Computed properties of SnTiNb2S8 (Cm)

The starting structure is that of SnS2 (P-3m1), with 1/2 of the Sn replaced by Nb and 1/4 of the Sn replaced by Ti in one ordered arrangement.

Our DFT code relaxed the cell in r2SCAN+D3(BJ), with our DFT code's soft PAW datasets, plane waves to 500 eV, Gaussian smearing of 0.1 eV. That geometry also served for the hybrid HSE06+D3(BJ) (our DFT code) and the hybrid HSE12 (our DFT code). A copy was also relaxed with rVV10 (our DFT code).

Computing times, on virtual CPUs of a shared Intel Xeon server
Method | k-points | One run
r2SCAN+D3(BJ) (our DFT code) | 9×9×9 | 1.8 min on 6 CPUs
r2SCAN+D3(BJ) (VASP) | 9×9×9 | not given
rVV10 (our DFT code) | 9×9×9 | 3 min on 2 CPUs
r2SCAN (our DFT code) | 9×9×9 | 3.8 min on 4 CPUs
HSE06+D3(BJ) (our DFT code) | 9×9×9 | 3.5 min on 16 CPUs
HSE12 (our DFT code) | 9×9×9 | 4.2 min on 16 CPUs
One run is the wall time to compute the 12-atom cell from scratch, at fixed geometry with those k-points, plus any analysis of its bands, orbitals and charges, which differs between methods.

The formation energy's elemental references include the S8 molecule. HSE06+D3(BJ) tends to make a metal's bands too wide and its moments too large, so a GGA is often nearer to measurement. HSE12 tends to make a metal's bands too wide and its moments too large, so a GGA is often nearer to measurement. HSE12 is a refit of the screened hybrid HSE06, with more exact exchange. The density of states is a broadened average over interpolated bands, and can be 20% or more from the value at the Fermi level itself.

data_SnTiNb2S8
_symmetry_space_group_name_H-M 'Cm'
_symmetry_Int_Tables_number 8
_cell_length_a 13.053
_cell_length_b 3.45
_cell_length_c 12.134
_cell_angle_alpha 90
_cell_angle_beta 117.47
_cell_angle_gamma 90
loop_
_atom_site_label
_atom_site_fract_x
_atom_site_fract_y
_atom_site_fract_z
S1 0.8793 0 0.7601
S2 0.1255 0 0.7259
S3 0.3736 0 0.5173
S4 0.6339 0 0.4879
S5 0.8654 0 0.2723
S6 0.1208 0 0.2384
S7 0.3769 0 0.033
S8 0.6252 0 0.9676
Ti1 0.4991 0 0.7352
Nb1 0.0026 0 0.4981
Nb2 0.4973 0 0.2675
Sn1 0.0004 0 0.9966

Property | r2SCAN+D3(BJ) | HSE06+D3(BJ) | rVV10 | HSE12
Formation energy (eV/atom) | −1.143 | n/a | −1.032 | n/a
Volume per atom (Å³) | 20.20 | n/a | 20.84 | n/a
Density of states within 0.4 eV of E_F (states/eV per atom) | 0.35 | 0.27 | 0.40 | 0.24

It has no band gap in r2SCAN+D3(BJ), and the states at the Fermi level are mainly Nb d and S p. It has none in HSE06+D3(BJ) or HSE12 either.